Relaxed structures: Ni3Sn2Sb2

The amount of Si in strained Ni3Sn2Sb2 was varied, by putting it in place of one Sb atom in cells of 35 and 14 atoms. In each cell the atoms and the lattice normal to the strained plane relaxed.

Ni3Sn2Sb2 (C2/m), under -1% of biaxial strain in the (001) plane (on the ordered crystal's own axes), relaxed in PBE (our DFT code):
{"group": "C2/m", "cell": {"a": 12.216, "b": 4.054, "c": 5.355, "beta": 102.41}, "sites": [["Ni", "2a", 0, 0, 0], ["Ni", "4i", 0.2202, 0, 0.3288], ["Sb", "4i", 0.172, 0, 0.809], ["Sn", "4i", 0.0709, 0.5, 0.3081]]}

Ni3Sn2Sb2 (C2/m), under -1% of biaxial strain in the (001) plane (on the ordered crystal's own axes), relaxed in LAK (VASP):
{"group": "C2/m", "cell": {"a": 12.216, "b": 4.054, "c": 5.407, "beta": 101.54}, "sites": [["Ni", "2a", 0, 0, 0], ["Ni", "4i", 0.2182, 0, 0.3275], ["Sb", "4i", 0.174, 0, 0.8112], ["Sn", "4i", 0.0692, 0.5, 0.3064]]}

Si substituting for Sb in Ni3Sn2Sb2 (C2/m), under -1% of biaxial strain in the (001) plane (on the ordered crystal's own axes), 10% Si, relaxed in PBE (our DFT code):
35
Lattice="7.7121 -3.8475 -0.0077 6.2347 4.2039 5.1637 -2.8062 -7.3382 5.1807" pbc="T T T"
Ni 7.71 -3.858 0.005
Sb 3.471 -3.107 1.001
Sn 0.137 -2.114 1.61
Sn 6.57 -2.089 1.588
Ni 5.502 -4.575 1.719
Ni 4.244 -0.726 1.71
Ni 5.87 -6.622 3.456
Ni 3.29 1.094 3.462
Sn 3.48 -5.259 3.58
Ni 4.512 -2.772 3.622
Sn 2.203 -1.397 3.599
Sn 8.641 -1.405 3.564
Sb 0.222 -4.217 4.199
Sb 6.554 -4.192 4.216
Sb 5.307 -0.413 4.222
Sb 11.748 -0.372 4.177
Ni 7.516 0.38 5.141
Ni 3.633 -7.353 5.154
Ni 8.773 -3.489 5.168
Ni 2.525 -3.436 5.261
Sb -0.599 -6.606 6.149
Sb 5.827 -6.604 6.141
Si 4.611 -2.738 6.123
Sb 10.975 -2.771 6.151
Sn 7.613 -1.725 6.738
Sn 2.521 -5.568 6.76
Sn 8.943 -5.572 6.76
Ni 6.446 -4.162 6.823
Ni 5.219 -0.503 6.833
Ni 7.872 -8.061 6.858
Ni 6.909 -6.248 8.623
Ni 5.622 -2.405 8.551
Sn 4.554 -4.861 8.709
Sn 11.025 -4.927 8.711
Sb 7.658 -3.865 9.33

Si substituting for Sb in Ni3Sn2Sb2 (C2/m), under -1% of biaxial strain in the (001) plane (on the ordered crystal's own axes), 25% Si, relaxed in PBE (our DFT code):
14
Lattice="-6.4355 0.0001 0.0609 2.3103 -3.5008 5.0725 -0.243 4.194 5.078" pbc="T T T"
Ni -0.033 0.006 0.01
Sb -4.26 0.74 0.997
Ni -2.284 -0.827 1.681
Sn -4.234 -1.443 3.531
Ni -3.199 1.056 3.58
Sn -5.543 2.472 3.556
Sb -1.116 -0.35 4.16
Ni -5.21 0.397 5.183
Si -3.13 1.095 6.052
Sn 1.133 -1.725 6.646
Sn -0.116 2.077 6.62
Ni -1.307 -0.348 6.75
Ni -2.156 1.43 8.401
Sb -0.157 -0.071 9.237

Si substituting for Sb in Ni3Sn2Sb2 (C2/m), under -1% of biaxial strain in the (001) plane (on the ordered crystal's own axes), 25% Si, relaxed in LAK (VASP):
14
Lattice="-6.4356 0.0001 0.0808 2.2953 -3.5055 5.129 -0.258 4.1893 5.135" pbc="T T T"
Ni -0.025 0 0.005
Sb -4.244 0.744 1.003
Ni -2.281 -0.819 1.695
Sn -4.26 -1.449 3.584
Ni -3.229 1.052 3.631
Sn -5.563 2.463 3.62
Sb -1.16 -0.354 4.247
Sb -2.496 3.419 4.235
Ni -5.225 0.387 5.264
Si -3.119 1.095 6.11
Sn 1.142 -1.733 6.713
Sn -0.133 2.072 6.692
Ni -1.314 -0.359 6.858
Ni -2.197 1.433 8.496
